Relaxed structures: CaYPt2

In CaYPt2, every Pt atom was replaced by Ni, Pd or Ir. Each began in the structure of CaYPt2, and the atoms and the lattice relaxed within its symmetry.

CaYPt2 (P4/mmm), relaxed in SG4 (VASP):
{"group": "P4/mmm", "cell": {"a": 3.453, "c": 6.912}, "sites": [["Ca", "1a", 0, 0, 0], ["Pt", "2h", 0.5, 0.5, 0.2687], ["Y", "1b", 0, 0, 0.5]]}

CaYPt2 (P4/mmm), relaxed in r2SCAN+rVV10 (our DFT code):
{"group": "P4/mmm", "cell": {"a": 3.467, "c": 6.925}, "sites": [["Ca", "1a", 0, 0, 0], ["Pt", "2h", 0.5, 0.5, 0.2663], ["Y", "1b", 0, 0, 0.5]]}

CaYNi2 (P4/mmm), relaxed in PBEsol (our DFT code):
{"group": "P4/mmm", "cell": {"a": 3.364, "c": 6.708}, "sites": [["Ca", "1a", 0, 0, 0], ["Ni", "2h", 0.5, 0.5, 0.2817], ["Y", "1b", 0, 0, 0.5]]}

CaYNi2 (P4/mmm), relaxed in SG4 (VASP):
{"group": "P4/mmm", "cell": {"a": 3.373, "c": 6.731}, "sites": [["Ca", "1a", 0, 0, 0], ["Ni", "2h", 0.5, 0.5, 0.2828], ["Y", "1b", 0, 0, 0.5]]}

CaYNi2 (P4/mmm), relaxed in r2SCAN+rVV10 (our DFT code):
{"group": "P4/mmm", "cell": {"a": 3.382, "c": 6.738}, "sites": [["Ca", "1a", 0, 0, 0], ["Ni", "2h", 0.5, 0.5, 0.2797], ["Y", "1b", 0, 0, 0.5]]}

CaYNi2 (P4/mmm), relaxed in HSE06 (our DFT code):
{"group": "P4/mmm", "cell": {"a": 3.425, "c": 6.789}, "sites": [["Ca", "1a", 0, 0, 0], ["Ni", "2h", 0.5, 0.5, 0.2846], ["Y", "1b", 0, 0, 0.5]]}

CaYPd2 (P4/mmm), relaxed in PBEsol (our DFT code):
{"group": "P4/mmm", "cell": {"a": 3.477, "c": 6.965}, "sites": [["Ca", "1a", 0, 0, 0], ["Pd", "2h", 0.5, 0.5, 0.2716], ["Y", "1b", 0, 0, 0.5]]}

CaYPd2 (P4/mmm), relaxed in SG4 (VASP):
{"group": "P4/mmm", "cell": {"a": 3.483, "c": 6.984}, "sites": [["Ca", "1a", 0, 0, 0], ["Pd", "2h", 0.5, 0.5, 0.2728], ["Y", "1b", 0, 0, 0.5]]}

CaYPd2 (P4/mmm), relaxed in r2SCAN+rVV10 (our DFT code):
{"group": "P4/mmm", "cell": {"a": 3.494, "c": 6.993}, "sites": [["Ca", "1a", 0, 0, 0], ["Pd", "2h", 0.5, 0.5, 0.2698], ["Y", "1b", 0, 0, 0.5]]}

CaYPd2 (P4/mmm), relaxed in HSE06 (our DFT code):
{"group": "P4/mmm", "cell": {"a": 3.535, "c": 7.104}, "sites": [["Ca", "1a", 0, 0, 0], ["Pd", "2h", 0.5, 0.5, 0.2754], ["Y", "1b", 0, 0, 0.5]]}

CaYIr2 (P4/mmm), relaxed in PBEsol (our DFT code):
{"group": "P4/mmm", "cell": {"a": 3.351, "c": 6.831}, "sites": [["Ca", "1a", 0, 0, 0], ["Ir", "2h", 0.5, 0.5, 0.2616], ["Y", "1b", 0, 0, 0.5]]}

CaYIr2 (P4/mmm), relaxed in SG4 (VASP):
{"group": "P4/mmm", "cell": {"a": 3.352, "c": 6.839}, "sites": [["Ca", "1a", 0, 0, 0], ["Ir", "2h", 0.5, 0.5, 0.2624], ["Y", "1b", 0, 0, 0.5]]}

CaYIr2 (P4/mmm), relaxed in r2SCAN+rVV10 (our DFT code):
{"group": "P4/mmm", "cell": {"a": 3.37, "c": 6.854}, "sites": [["Ca", "1a", 0, 0, 0], ["Ir", "2h", 0.5, 0.5, 0.2606], ["Y", "1b", 0, 0, 0.5]]}

CaYIr2 (P4/mmm), relaxed in HSE06 (our DFT code):
{"group": "P4/mmm", "cell": {"a": 3.395, "c": 6.814}, "sites": [["Ca", "1a", 0, 0, 0], ["Ir", "2h", 0.5, 0.5, 0.2633], ["Y", "1b", 0, 0, 0.5]]}

CaYNi2 (P4/mmm), held on the lattice of CaYPt2, relaxed in r2SCAN (our DFT code):
{"group": "P4/mmm", "cell": {"a": 3.483, "c": 6.971}, "sites": [["Ca", "1a", 0, 0, 0], ["Ni", "2h", 0.5, 0.5, 0.2921], ["Y", "1b", 0, 0, 0.5]]}

CaYNi2 (P4/mmm), held on the lattice of CaYPt2, relaxed in PBEsol (our DFT code):
{"group": "P4/mmm", "cell": {"a": 3.452, "c": 6.903}, "sites": [["Ca", "1a", 0, 0, 0], ["Ni", "2h", 0.5, 0.5, 0.2927], ["Y", "1b", 0, 0, 0.5]]}

CaYNi2 (P4/mmm), held on the lattice of CaYPt2, relaxed in SG4 (VASP):
{"group": "P4/mmm", "cell": {"a": 3.453, "c": 6.912}, "sites": [["Ca", "1a", 0, 0, 0], ["Ni", "2h", 0.5, 0.5, 0.2928], ["Y", "1b", 0, 0, 0.5]]}

CaYNi2 (P4/mmm), held on the lattice of CaYPt2, relaxed in r2SCAN+rVV10 (our DFT code):
{"group": "P4/mmm", "cell": {"a": 3.467, "c": 6.925}, "sites": [["Ca", "1a", 0, 0, 0], ["Ni", "2h", 0.5, 0.5, 0.29], ["Y", "1b", 0, 0, 0.5]]}

CaYNi2 (P4/mmm), held on the lattice of CaYPt2, relaxed in HSE06 (our DFT code):
{"group": "P4/mmm", "cell": {"a": 3.496, "c": 7.019}, "sites": [["Ca", "1a", 0, 0, 0], ["Ni", "2h", 0.5, 0.5, 0.2956], ["Y", "1b", 0, 0, 0.5]]}
